Crystal record: SrCa5Ga4P8 (C2)

SrCa5Ga4P8 was modelled from Sr3Ga2P4 (C2/c) by replacing 83.3% of the Sr by Ca in an ordered pattern.

VASP relaxed the cell in HSE06, with PBE PAW potentials (P, Ca_sv, Ga_d, Sr_sv), a 450 eV cutoff, Gaussian smearing of 0.02 eV, 25% exact exchange screened at 0.2 1/Å, and energies, forces and stresses corrected to twice the k-points along each axis by r2SCAN's change. A copy was also relaxed with r2SCAN (VASP).

Computing times, on virtual CPUs of a shared AMD EPYC server
Method | k-points | One run
HSE06 (VASP) | 2×2×2 | 6.4 min on 12 CPUs
r2SCAN (VASP) | 3×3×3 | 5.7 min on 2 CPUs
r2SCAN+D3(BJ) (VASP) | 3×3×3 | 15 min on 1 CPU
SCAN+rVV10 (VASP) | 3×3×3 | 12 min on 1 CPU
TPSSh (VASP) | 2×2×2 | 3 min on 12 CPUs
One run is the wall time to compute the 18-atom cell from scratch, at fixed geometry with those k-points, plus any analysis of its bands, orbitals and charges, which differs between methods. Semilocal runs correct the energies, forces and stresses of HSE06 (VASP) for a coarse k-mesh, and a single run's time leaves them out.

The formation energy's elemental references include orthorhombic P. The HSE06 k-mesh is coarse, which can put its gap about 0.1 eV off.

Property | HSE06 | r2SCAN
Band gap (eV) | 1.69 | 1.32
Formation energy (eV/atom) | −0.957 | −1.025
Volume per atom (Å³) | 22.83 | 22.82

In HSE06 the gap is indirect; the valence edge is mainly P p. Local-orbital LDA in the program SIESTA disagrees on the band gap, giving 0.80 eV. PBEsol in the program VASP disagrees on the band gap, giving 0.85 eV.

At 0 K, the machine-learned potential MACE-MPA-0+D3(BJ) finds no imaginary vibration in a supercell of 36 atoms. Its HSE06 energy of mixing from Sr3Ga2P4 and Ca3Ga2P4 in the C2/c structure is +16 meV/atom.

The crystal is monoclinic (C2). Its primitive cell in extended XYZ format, in Å:
18
Lattice="6.3835 -4.9418 0.0735 6.3835 4.9418 0.0735 0.0291 0 6.5151" pbc="T T T"
P 7.874 -1.69 0.192
P 4.977 1.717 6.455
P 4.908 -1.69 3.213
P 7.833 1.717 3.465
P 2.012 0.863 3.728
P 10.737 -0.887 3.006
P 10.799 0.863 6.192
P 2.044 -0.887 0.398
Ga 2.667 1.202 5.955
Ga 10.18 -1.19 0.723
Ga 10.143 1.202 3.964
Ga 2.601 -1.19 2.682
Sr 6.391 -3.97 1.702
Ca 6.405 3.934 4.96
Ca 7.932 -1.255 3.559
Ca 4.833 1.259 3.127
Ca 4.879 -1.255 6.361
Ca 7.949 1.259 0.277